Relaxed structures: TaNbN2

In TaNbN2, every Nb atom was replaced by Ti, V or W. Each began in the structure of TaNbN2, and the atoms and the lattice relaxed within its symmetry.

TaNbN2 (Amm2), relaxed in PBEsol (VASP):
{"group": "Amm2", "cell": {"a": 5.731, "b": 2.93, "c": 15.224}, "sites": [["N", "4c", 0.2495, 0, 0.8878], ["N", "4c", 0.2503, 0, 0.5561], ["N", "4c", 0.2512, 0, 0.2227], ["Nb", "2a", 0, 0, 0.0004], ["Nb", "2a", 0, 0, "2/3"], ["Nb", "2b", 0.5, 0, 0.0002], ["Ta", "2a", 0, 0, 0.3329], ["Ta", "2b", 0.5, 0, 0.3334], ["Ta", "2b", 0.5, 0, 0.6664]]}

TaWN2 (Amm2), relaxed in PBEsol (VASP):
{"group": "Amm2", "cell": {"a": 5.741, "b": 2.889, "c": 14.998}, "sites": [["N", "4c", 0.247, 0, 0.8898], ["N", "4c", 0.2489, 0, 0.2217], ["N", "4c", 0.2505, 0, 0.5544], ["Ta", "2a", 0, 0, 0.3335], ["Ta", "2b", 0.5, 0, 0.335], ["Ta", "2b", 0.5, 0, 0.665], ["W", "2a", 0, 0, 0.0023], ["W", "2a", 0, 0, 0.6646], ["W", "2b", 0.5, 0, 0.0009]]}

TaWN2 (Amm2), held on the lattice of TaNbN2, relaxed in PBEsol (VASP):
{"group": "Amm2", "cell": {"a": 5.731, "b": 2.93, "c": 15.224}, "sites": [["N", "4c", 0.2472, 0, 0.8898], ["N", "4c", 0.2491, 0, 0.2218], ["N", "4c", 0.2505, 0, 0.5545], ["Ta", "2a", 0, 0, 0.3334], ["Ta", "2b", 0.5, 0, 0.335], ["Ta", "2b", 0.5, 0, 0.665], ["W", "2a", 0, 0, 0.0023], ["W", "2a", 0, 0, 0.6647], ["W", "2b", 0.5, 0, 0.0008]]}
